Tetragonal Pb2SnSTe2 from first principles

Pb2SnSTe2 was built from Pb2CdSTe2 (I4/mmm; itself made from PbTe by substitution) by replacing Cd by Sn.

r2SCAN: meta-GGA DFT (VASP), gave the structure
HSE06: hybrid DFT (VASP), at the r2SCAN geometry
PBEsol: plane-wave DFT (VASP), relaxed for itself

Computing times, on virtual CPUs of a shared AMD EPYC server
Method | k-points | One run
r2SCAN (VASP) | 9×9×9 | 4.2 min on 8 CPUs
PBEsol (VASP) | 9×9×9 | 3.7 min on 1 CPU
TASK (VASP) | 9×9×9 | 6.1 min on 4 CPUs
HSE06 (VASP) | 5×5×5 | 20 min on 16 CPUs
One run is the wall time to compute the 6-atom cell from scratch, at fixed geometry with those k-points, plus any analysis of its bands, orbitals and charges, which differs between methods.

A machine-learned potential finds that this structure, once disturbed, distorts and gains at least 25 meV per atom. Spin-orbit coupling is left out of the properties listed below, though the crystal holds Pb and Te. The formation energy's elemental references include the S8 molecule.

The crystal is tetragonal (I4/mmm). Its primitive cell in fractional coordinates:
a, b, c = 4.497, 4.497, 9.956 Å; α, β, γ = 103.05°, 76.95°, 90°
S 0 0 0
Sn 0.5 0.5 0
Te 0.3332 0.6668 0.3335
Te 0.6668 0.3332 0.6665
Pb 0.8448 0.1552 0.3104
Pb 0.1552 0.8448 0.6896

Sn has 4 S at 3.18 and 2 Te at 3.15 Å.

Property | r2SCAN | HSE06 | PBEsol
Band gap (eV) | 0.42 | 0.58 | 0.06
Formation energy (eV/atom) | −0.402 | n/a | −0.329
Volume per atom (Å³) | 31.80 | n/a | 30.48
Harmonic-mean electron mass (m_e) | 0.210 | n/a | n/a
Harmonic-mean hole mass (m_e) | 0.11 | n/a | n/a

In r2SCAN the gap is direct; the valence edge is mainly Te p and Pb s. TASK in the program VASP disagrees on the band gap, giving 0.98 eV.

At 0 K, the machine-learned potential SevenNet-0 finds it unstable, with imaginary vibration at the zone centre (down to 104i cm⁻¹).